Relaxed structures: TaIr3

In TaIr3, every Ir atom was replaced by Ru, Rh or Ag. Each began in the structure of TaIr3, and the atoms and the lattice relaxed within its symmetry.

TaAg3 (Pm-3m), held on the lattice of TaIr3, relaxed in PBE (VASP):
{"group": "Pm-3m", "cell": {"a": 3.924}, "sites": [["Ag", "3c", 0, 0.5, 0.5], ["Ta", "1a", 0, 0, 0]]}

TaAg3 (Pm-3m), held on the lattice of TaIr3, relaxed in LDA (GPAW):
{"group": "Pm-3m", "cell": {"a": 3.856}, "sites": [["Ag", "3c", 0, 0.5, 0.5], ["Ta", "1a", 0, 0, 0]]}
